Tetragonal TaNb2C3 from first principles

This crystal was built from TaNb2N3 (I4/mmm; itself made from NbN by substitution) by replacing N by C.

The geometry is from PBEsol (VASP, 520 eV cutoff) under symmetry constraints. Values from the machine-learned potential SevenNet-l3i5 follow a separate relaxation.

Computing times, on virtual CPUs of a shared server
Method | k-points | One run
PBEsol (VASP) | 12×12×12 | 3.1 min on 1 CPU
SevenNet-l3i5 | n/a | under 1 s on 1 CPU
One run is the wall time to compute the 6-atom cell from scratch, at fixed geometry with those k-points, plus any analysis of its bands, orbitals and charges, which differs between methods.

The density of states is a broadened average over interpolated bands, and can be 20% or more from the value at the Fermi level itself. The formation energy's elemental references include diamond-cubic C.

data_TaNb2C3
_symmetry_space_group_name_H-M 'I4/mmm'
_symmetry_Int_Tables_number 139
_cell_length_a 3.143
_cell_length_b 3.143
_cell_length_c 13.354
_cell_angle_alpha 90
_cell_angle_beta 90
_cell_angle_gamma 90
loop_
_atom_site_label
_atom_site_fract_x
_atom_site_fract_y
_atom_site_fract_z
C1 0 0 0.3349
C2 0 0 0
Nb1 0 0 0.1691
Ta1 0 0 0.5

At 0 K, SevenNet-l3i5 finds no imaginary vibration in a supercell of 24 atoms.

Formation energy (eV/atom): PBEsol gives −0.655, SevenNet-l3i5 gives −0.564
Volume per atom (Å³): PBEsol gives 10.99, SevenNet-l3i5 gives 11.37
Bulk modulus (GPa): SevenNet-l3i5 gives 307
Density of states at E_F (states/eV per atom): PBEsol gives 0.30

It has no band gap in PBEsol, and the states at the Fermi level are mainly Nb d and Ta d.

A sample of this composition has been made, with a cell that fits Fm-3m (Demirskyi et al., 2022).